Relaxed structures: Bi2TiAlO6

Hydrostatic pressure was applied to Bi2TiAlO6. The atoms and the lattice relaxed at each pressure.

Bi2TiAlO6 (P4/mmm), unstable to distortion according to a learned potential, relaxed in r2SCAN (VASP):
{"group": "P4/mmm", "cell": {"a": 3.865, "c": 7.703}, "sites": [["Al", "1b", 0, 0, 0.5], ["Bi", "2h", 0.5, 0.5, 0.2658], ["O", "2e", 0, 0.5, 0.5], ["O", "2f", 0, 0.5, 0], ["O", "2g", 0, 0, 0.2572], ["Ti", "1a", 0, 0, 0]]}

Bi2TiAlO6 (P4/mmm), unstable to distortion according to a learned potential, relaxed in PBEsol (SIESTA):
{"group": "P4/mmm", "cell": {"a": 3.861, "c": 7.717}, "sites": [["Al", "1b", 0, 0, 0.5], ["Bi", "2h", 0.5, 0.5, 0.2643], ["O", "2e", 0, 0.5, 0.5], ["O", "2f", 0, 0.5, 0], ["O", "2g", 0, 0, 0.2553], ["Ti", "1a", 0, 0, 0]]}

Bi2TiAlO6 (P4/mmm), at 1.5 GPa, relaxed in r2SCAN (VASP):
{"group": "P4/mmm", "cell": {"a": 3.856, "c": 7.683}, "sites": [["Al", "1b", 0, 0, 0.5], ["Bi", "2h", 0.5, 0.5, 0.2656], ["O", "2e", 0, 0.5, 0.5], ["O", "2f", 0, 0.5, 0], ["O", "2g", 0, 0, 0.2573], ["Ti", "1a", 0, 0, 0]]}

Bi2TiAlO6 (P4/mmm), at 1.5 GPa, relaxed in PBE (VASP):
{"group": "P4/mmm", "cell": {"a": 3.885, "c": 7.745}, "sites": [["Al", "1b", 0, 0, 0.5], ["Bi", "2h", 0.5, 0.5, 0.2653], ["O", "2e", 0, 0.5, 0.5], ["O", "2f", 0, 0.5, 0], ["O", "2g", 0, 0, 0.2566], ["Ti", "1a", 0, 0, 0]]}

Bi2TiAlO6 (P4/mmm), at 1.5 GPa, relaxed in PBEsol (SIESTA):
{"group": "P4/mmm", "cell": {"a": 3.852, "c": 7.695}, "sites": [["Al", "1b", 0, 0, 0.5], ["Bi", "2h", 0.5, 0.5, 0.2641], ["O", "2e", 0, 0.5, 0.5], ["O", "2f", 0, 0.5, 0], ["O", "2g", 0, 0, 0.2554], ["Ti", "1a", 0, 0, 0]]}

Bi2TiAlO6 (P4/mmm), at 3 GPa, relaxed in r2SCAN (VASP):
{"group": "P4/mmm", "cell": {"a": 3.847, "c": 7.663}, "sites": [["Al", "1b", 0, 0, 0.5], ["Bi", "2h", 0.5, 0.5, 0.2653], ["O", "2e", 0, 0.5, 0.5], ["O", "2f", 0, 0.5, 0], ["O", "2g", 0, 0, 0.2573], ["Ti", "1a", 0, 0, 0]]}

Bi2TiAlO6 (P4/mmm), at 3 GPa, relaxed in PBEsol (SIESTA):
{"group": "P4/mmm", "cell": {"a": 3.843, "c": 7.674}, "sites": [["Al", "1b", 0, 0, 0.5], ["Bi", "2h", 0.5, 0.5, 0.2639], ["O", "2e", 0, 0.5, 0.5], ["O", "2f", 0, 0.5, 0], ["O", "2g", 0, 0, 0.2555], ["Ti", "1a", 0, 0, 0]]}

Bi2TiAlO6 (P4/mmm), at 6 GPa, relaxed in r2SCAN (VASP):
{"group": "P4/mmm", "cell": {"a": 3.83, "c": 7.625}, "sites": [["Al", "1b", 0, 0, 0.5], ["Bi", "2h", 0.5, 0.5, 0.2649], ["O", "2e", 0, 0.5, 0.5], ["O", "2f", 0, 0.5, 0], ["O", "2g", 0, 0, 0.2573], ["Ti", "1a", 0, 0, 0]]}

Bi2TiAlO6 (P4/mmm), at 6 GPa, relaxed in PBEsol (SIESTA):
{"group": "P4/mmm", "cell": {"a": 3.826, "c": 7.635}, "sites": [["Al", "1b", 0, 0, 0.5], ["Bi", "2h", 0.5, 0.5, 0.2636], ["O", "2e", 0, 0.5, 0.5], ["O", "2f", 0, 0.5, 0], ["O", "2g", 0, 0, 0.2556], ["Ti", "1a", 0, 0, 0]]}
